Ca2TiSe4 (I4/mmm)

This crystal was derived from Ba2TiSe4 (I4/mmm; itself made from Sr2TiO4 by substitution) by replacing Ba by Ca.

We optimised the atoms and lattice with plane-wave PBE in GPAW, keeping the symmetry. For comparison we relaxed it with the machine-learned potential PET-OMAD-S and LDA (Quantum ESPRESSO).

Computing times, on virtual CPUs of a shared server
Method | k-points | One run
PBE (GPAW) | 8×8×8 | 5.1 min on 6 CPUs
LDA (Quantum ESPRESSO) | 8×8×8 | not given
LAK (VASP) | 8×8×8 | not given
PET-OMAD-S | n/a | under 1 s on 1 CPU
One run is the wall time to compute the 7-atom cell from scratch, at fixed geometry with those k-points, plus any analysis of its bands, orbitals and charges, which differs between methods.

A machine-learned potential finds that this structure, once disturbed, distorts and gains at least 112 meV per atom. The density of states is a broadened average over interpolated bands, and can be 20% or more from the value at the Fermi level itself. The orbitals' densities at the program's own Fermi level add up to more than the PBE density of states. Two such values in three are over 10% too low, and some by half.

data_Ca2TiSe4
_symmetry_space_group_name_H-M 'I4/mmm'
_symmetry_Int_Tables_number 139
_cell_length_a 4.914
_cell_length_b 4.914
_cell_length_c 15.029
_cell_angle_alpha 90
_cell_angle_beta 90
_cell_angle_gamma 90
loop_
_atom_site_label
_atom_site_fract_x
_atom_site_fract_y
_atom_site_fract_z
Ti1 0 0 0
Se1 0 0 0.1725
Se2 0 0.5 0
Ca1 0 0 0.361

At 0 K, local-orbital optB88-vdW in the program CP2K finds it unstable, with imaginary vibration at the zone centre (down to 71i cm⁻¹).

Method | Formation energy (eV/atom) | Volume per atom (Å³) | Density of states at E_F (states/eV per atom) | Highest phonon at Γ (cm⁻¹)
PBE | −1.371 | 25.92 | 0.17 | n/a
PET-OMAD-S | −1.393 | 24.82 | n/a | 280
LDA | −1.418 | 23.94 | 0.17 | n/a

It has no band gap in PBE, and the states at the Fermi level are mainly Se p and Ti d.